Relaxed structures: Mg4ZnSe5

One point defect at a time was put into Mg4ZnSe5: Se vacancy (next to 4 Mg and 2 Zn); Zn-on-Mg antisite. The perfect cell has 30 atoms. Its lattice was held, and the atoms relaxed.

A neutral Se vacancy (next to 4 Mg and 2 Zn) in Mg4ZnSe5 (I4/m), 30-atom cell, relaxed in PBE (VASP):
{"group": "I4/m", "cell": {"a": 8.666, "c": 16.442}, "sites": [["Mg", "8h", 0.1129, 0.3311, 0.5], ["Mg", "16i", 0.1019, 0.3015, 0.1678], ["Se", "4e", 0, 0, 0.1605], ["Se", "8h", 0.1242, 0.3138, 0], ["Se", "16i", 0.0992, 0.2975, 0.3348], ["Zn", "2a", 0, 0, 0], ["Zn", "4e", 0, 0, 0.3129]]}

A neutral Zn-on-Mg antisite in Mg4ZnSe5 (I4/m), 30-atom cell, relaxed in PBE (VASP):
30
Lattice="0 8.6656 0 8.6656 0 0 4.3328 -4.3328 -8.2208" pbc="T T T"
Se 6.9 -3.498 -8.156
Mg 9.534 -2.598 -8.219
Se 12.149 -1.757 -8.218
Se 5.175 1.748 -8.22
Mg 7.798 2.586 -8.214
Se 10.435 3.48 -8.215
Se 9.463 -2.565 -5.481
Mg 3.466 -1.736 -5.481
Se 6.116 -0.853 -5.481
Zn 8.657 0.036 -5.481
Se 11.233 0.842 -5.481
Mg 5.198 1.759 -5.481
Se 7.828 2.53 -5.481
Mg 10.394 3.471 -5.481
Se 4.371 4.353 -5.481
Zn 6.895 5.282 -5.481
Se 6.9 5.168 -2.805
Mg 6.076 -0.872 -2.74
Se 8.672 -0.005 -2.694
Mg 2.593 0.861 -2.739
Se 5.175 1.748 -2.741
Mg 7.798 2.586 -2.747
Se 1.77 3.48 -2.746
Zn 4.344 4.328 -2.73
Mg 9.534 6.068 -2.742
Se 3.484 6.908 -2.743
Zn 0.011 -0.005 -0.01
Mg 1.743 3.46 0
Se 4.34 4.328 -0.046
Mg 6.926 5.193 -0.001
